Relaxed structures: Ta2PSbS2

Shear strain was applied to Ta2PSbS2 between [010] and [100]. The strain is the decrease of the right angle between them, in hundredths of a radian. Indices refer to the conventional cell of the ordered crystal (Cm). Only the atoms relaxed in the strained cells.

Ta2PSbS2 (Cm), +0.75% shear strain between [010] and [100], relaxed in PBE (GPAW):
6
Lattice="1.6335 -4.4214 -0.0001 -1.6667 -4.4338 -0.0001 -0.004 -1.0665 -8.026" pbc="T T T"
P -0.032 -8.273 -6.806
Ta -0.012 -1.917 -6.532
S -0.027 -5.813 -4.711
Sb -0.022 -7.861 -3.12
S 0.002 -0.847 -0.983
Ta -0.015 -3.401 -0.588

Ta2PSbS2 (Cm), +1.5% shear strain between [010] and [100], relaxed in PBE (GPAW):
6
Lattice="1.6169 -4.4152 -0.0001 -1.6833 -4.44 -0.0001 -0.008 -1.0665 -8.026" pbc="T T T"
P -0.065 -8.273 -6.806
Ta -0.024 -1.916 -6.532
S -0.053 -5.814 -4.712
Sb -0.043 -7.861 -3.12
S 0.003 -0.847 -0.983
Ta -0.029 -3.4 -0.588

Ta2PSbS2 (Cm), +2.25% shear strain between [010] and [100], relaxed in PBE (GPAW):
6
Lattice="1.6003 -4.409 -0.0001 -1.6999 -4.4462 -0.0001 -0.012 -1.0665 -8.026" pbc="T T T"
P -0.097 -8.273 -6.806
Ta -0.036 -1.916 -6.532
S -0.08 -5.814 -4.712
Sb -0.066 -7.861 -3.12
S 0.006 -0.847 -0.983
Ta -0.043 -3.4 -0.588
